LuGa2AlSe6 (R3)

LuGa2AlSe6 was derived from InGa2AlO6 (R3; itself made from Al2O3 by substitution) by replacing In by Lu, then replacing O by Se.

PBE: plane-wave DFT (VASP), gave the structure
HSE06@PBE: hybrid DFT (GPAW), at the PBE geometry
r2SCAN+rVV10: meta-GGA DFT (VASP), at the PBE geometry

Computing times, on virtual CPUs of a shared server
Method | k-points | One run
PBE (VASP) | 5×5×5 | not given
r2SCAN+rVV10 (VASP) | 5×5×5 | not given
HSE06@PBE (GPAW) | 3×3×3 | 3.1 min on 4 CPUs
One run is the wall time to compute the 10-atom cell from scratch, at fixed geometry with those k-points, plus any analysis of its bands, orbitals and charges, which differs between methods.

The HSE06@PBE k-mesh misses a band edge, which was reached by a step of 0.12 eV along the PBE bands. In r2SCAN+rVV10, the valence edge lies off the points of symmetry and was only roughly located, which at times puts the hole mass 10% or more off.

The crystal is trigonal (R3). Its primitive cell in fractional coordinates:
a, b, c = 7.172, 7.172, 7.172 Å; α, β, γ = 55.66°, 55.66°, 55.66°
Se 0.7149 0.4635 0.0619
Se 0.5579 0.9441 0.2516
Se 0.4635 0.0619 0.7149
Se 0.0619 0.7149 0.4635
Se 0.9441 0.2516 0.5579
Se 0.2516 0.5579 0.9441
Al 0.3455 0.3455 0.3455
Ga 0.6572 0.6572 0.6572
Ga 0.8599 0.8599 0.8599
Lu 0.1434 0.1434 0.1434

Lu has 6 Se at 2.76 to 2.84 Å; Al has 6 Se at 2.53 to 2.67 Å; Ga has 6 Se at 2.55 to 2.87 Å.

Band gap (eV): PBE gives 0.22, HSE06@PBE gives 0.79, r2SCAN+rVV10 gives 0.60
Formation energy (eV/atom): PBE gives −0.797
Volume per atom (Å³): PBE gives 23.46
Harmonic-mean electron mass (m_e): r2SCAN+rVV10 gives 0.078
Harmonic-mean hole mass (m_e): r2SCAN+rVV10 gives 0.90

The machine-learned potential SevenNet-l3i5+D3(BJ) has no result, as it relaxes the crystal to another structure.